Relaxed structures: CoSi2

In strained CoSi2, one Co atom in 8 was replaced by Al or Fe. All runs used one cell of 24 atoms, in which the atoms and the lattice normal to the strained plane relaxed.

Al substituting for Co in CoSi2 (R-3m), under -2.25% of biaxial strain in the (111) plane, 1 in 8, relaxed in PBEsol (VASP):
{"group": "R-3m", "cell": {"a": 7.344, "c": 19.214}, "sites": [["Al", "3a", 0, 0, 0], ["Co", "3b", 0, 0, 0.5], ["Co", "9d", 0, 0.5, 0.5], ["Co", "9e", 0, 0.5, 0], ["Si", "6c", 0, 0, 0.1293], ["Si", "6c", 0, 0, 0.3793], ["Si", "18h", 0.005, 0.5025, 0.1232], ["Si", "18h", 0.023, 0.5115, 0.3813]]}

Fe substituting for Co in CoSi2 (R-3m), under -2.25% of biaxial strain in the (111) plane, 1 in 8, relaxed in PBEsol (VASP):
{"group": "R-3m", "cell": {"a": 7.344, "c": 18.837}, "sites": [["Co", "3b", 0, 0, 0.5], ["Co", "9d", 0, 0.5, 0.5], ["Co", "9e", 0, 0.5, 0], ["Fe", "3a", 0, 0, 0], ["Si", "6c", 0, 0, 0.1223], ["Si", "6c", 0, 0, 0.3774], ["Si", "18h", 0.0001, 0.5, 0.1228], ["Si", "18h", 0.0004, 0.5002, 0.6226]]}
